Relaxed structures: BaLa2ZnS5

In BaLa2ZnS5, every S atom was replaced by Se or Te. Each began in the structure of BaLa2ZnS5, and the atoms and the lattice relaxed within its symmetry.

BaLa2ZnS5 (I4/mcm), relaxed in SG4 (VASP):
{"group": "I4/mcm", "cell": {"a": 7.858, "c": 13.489}, "sites": [["Ba", "4a", 0, 0, 0.25], ["La", "8h", 0.161, 0.339, 0.5], ["S", "4c", 0, 0, 0], ["S", "16l", 0.1515, 0.3485, 0.1363], ["Zn", "4b", 0, 0.5, 0.25]]}

BaLa2ZnS5 (I4/mcm), relaxed in r2SCAN+D4 (our DFT code):
{"group": "I4/mcm", "cell": {"a": 7.975, "c": 13.626}, "sites": [["Ba", "4a", 0, 0, 0.25], ["La", "8h", 0.1628, 0.3372, 0.5], ["S", "4c", 0, 0, 0], ["S", "16l", 0.15, 0.35, 0.1369], ["Zn", "4b", 0, 0.5, 0.25]]}

BaLa2ZnSe5 (I4/mcm), relaxed in PBEsol (our DFT code):
{"group": "I4/mcm", "cell": {"a": 8.174, "c": 14.141}, "sites": [["Ba", "4a", 0, 0, 0.25], ["La", "8h", 0.1589, 0.3411, 0.5], ["Se", "4c", 0, 0, 0], ["Se", "16l", 0.1531, 0.3469, 0.1366], ["Zn", "4b", 0, 0.5, 0.25]]}

BaLa2ZnSe5 (I4/mcm), relaxed in SG4 (VASP):
{"group": "I4/mcm", "cell": {"a": 8.154, "c": 14.128}, "sites": [["Ba", "4a", 0, 0, 0.25], ["La", "8h", 0.1582, 0.3418, 0.5], ["Se", "4c", 0, 0, 0], ["Se", "16l", 0.1536, 0.3464, 0.1364], ["Zn", "4b", 0, 0.5, 0.25]]}

BaLa2ZnTe5 (I4/mcm), relaxed in PBEsol (our DFT code):
{"group": "I4/mcm", "cell": {"a": 8.677, "c": 15.203}, "sites": [["Ba", "4a", 0, 0, 0.25], ["La", "8h", 0.1537, 0.3463, 0.5], ["Te", "4c", 0, 0, 0], ["Te", "16l", 0.1558, 0.3442, 0.1373], ["Zn", "4b", 0, 0.5, 0.25]]}

BaLa2ZnTe5 (I4/mcm), relaxed in SG4 (VASP):
{"group": "I4/mcm", "cell": {"a": 8.645, "c": 15.177}, "sites": [["Ba", "4a", 0, 0, 0.25], ["La", "8h", 0.1529, 0.3471, 0.5], ["Te", "4c", 0, 0, 0], ["Te", "16l", 0.1565, 0.3435, 0.1372], ["Zn", "4b", 0, 0.5, 0.25]]}

BaLa2ZnTe5 (I4/mcm), relaxed in r2SCAN+D4 (our DFT code):
{"group": "I4/mcm", "cell": {"a": 8.815, "c": 15.347}, "sites": [["Ba", "4a", 0, 0, 0.25], ["La", "8h", 0.1553, 0.3447, 0.5], ["Te", "4c", 0, 0, 0], ["Te", "16l", 0.1541, 0.3459, 0.1374], ["Zn", "4b", 0, 0.5, 0.25]]}

BaLa2ZnSe5 (I4/mcm), held on the lattice of BaLa2ZnS5, relaxed in r2SCAN (our DFT code):
{"group": "I4/mcm", "cell": {"a": 8.008, "c": 13.676}, "sites": [["Ba", "4a", 0, 0, 0.25], ["La", "8h", 0.1549, 0.3451, 0.5], ["Se", "4c", 0, 0, 0], ["Se", "16l", 0.1574, 0.3426, 0.1396], ["Zn", "4b", 0, 0.5, 0.25]]}

BaLa2ZnSe5 (I4/mcm), held on the lattice of BaLa2ZnS5, relaxed in PBEsol (our DFT code):
{"group": "I4/mcm", "cell": {"a": 7.878, "c": 13.511}, "sites": [["Ba", "4a", 0, 0, 0.25], ["La", "8h", 0.1524, 0.3476, 0.5], ["Se", "4c", 0, 0, 0], ["Se", "16l", 0.1601, 0.3399, 0.1398], ["Zn", "4b", 0, 0.5, 0.25]]}

BaLa2ZnSe5 (I4/mcm), held on the lattice of BaLa2ZnS5, relaxed in SG4 (VASP):
{"group": "I4/mcm", "cell": {"a": 7.857, "c": 13.488}, "sites": [["Ba", "4a", 0, 0, 0.25], ["La", "8h", 0.1516, 0.3484, 0.5], ["Se", "4c", 0, 0, 0], ["Se", "16l", 0.1608, 0.3392, 0.1398], ["Zn", "4b", 0, 0.5, 0.25]]}

BaLa2ZnSe5 (I4/mcm), held on the lattice of BaLa2ZnS5, relaxed in r2SCAN+D4 (our DFT code):
{"group": "I4/mcm", "cell": {"a": 7.976, "c": 13.626}, "sites": [["Ba", "4a", 0, 0, 0.25], ["La", "8h", 0.1543, 0.3457, 0.5], ["Se", "4c", 0, 0, 0], ["Se", "16l", 0.158, 0.342, 0.1398], ["Zn", "4b", 0, 0.5, 0.25]]}
